Relaxed structures: Sc6InAlC2

In Sc6InAlC2, one Sc atom in 18 (site 3 of 3) was replaced by Ti or W. All runs used one cell of 30 atoms, in which the atoms and the lattice relaxed.

Sc6InAlC2 (P4/mmm), relaxed in PBEsol (VASP):
{"group": "P4/mmm", "cell": {"a": 4.488, "c": 8.977}, "sites": [["Al", "1b", 0, 0, 0.5], ["C", "2h", 0.5, 0.5, 0.2505], ["In", "1a", 0, 0, 0], ["Sc", "1c", 0.5, 0.5, 0], ["Sc", "1d", 0.5, 0.5, 0.5], ["Sc", "4i", 0, 0.5, 0.2528]]}

Ti substituting for Sc (site 3 of 3) in Sc6InAlC2 (P4/mmm), 1 in 18, relaxed in PBEsol (VASP):
{"group": "Cmmm", "cell": {"a": 6.337, "b": 19.003, "c": 8.891}, "sites": [["Al", "2d", 0, 0, 0.5], ["Al", "4j", 0, 0.3351, 0.5], ["C", "4l", 0, 0.5, 0.2613], ["C", "8n", 0, 0.1666, 0.2507], ["In", "2a", 0, 0, 0], ["In", "4i", 0, 0.3343, 0], ["Sc", "2b", 0, 0.5, 0], ["Sc", "4i", 0, 0.1659, 0], ["Sc", "4j", 0, 0.1684, 0.5], ["Sc", "8m", 0.25, 0.25, 0.2512], ["Sc", "16r", 0.2499, 0.4168, 0.2569], ["Ti", "2c", 0, 0.5, 0.5]]}

W substituting for Sc (site 3 of 3) in Sc6InAlC2 (P4/mmm), 1 in 18, relaxed in PBEsol (VASP):
{"group": "Cmmm", "cell": {"a": 6.338, "b": 18.971, "c": 8.84}, "sites": [["Al", "2d", 0, 0, 0.5], ["Al", "4j", 0, 0.3366, 0.5], ["C", "4l", 0, 0.5, 0.2613], ["C", "8n", 0, 0.1668, 0.2512], ["In", "2a", 0, 0, 0], ["In", "4i", 0, 0.3349, 0], ["Sc", "2b", 0, 0.5, 0], ["Sc", "4i", 0, 0.1647, 0], ["Sc", "4j", 0, 0.1713, 0.5], ["Sc", "8m", 0.25, 0.25, 0.2495], ["Sc", "16r", 0.2499, 0.0831, 0.2612], ["W", "2c", 0, 0.5, 0.5]]}
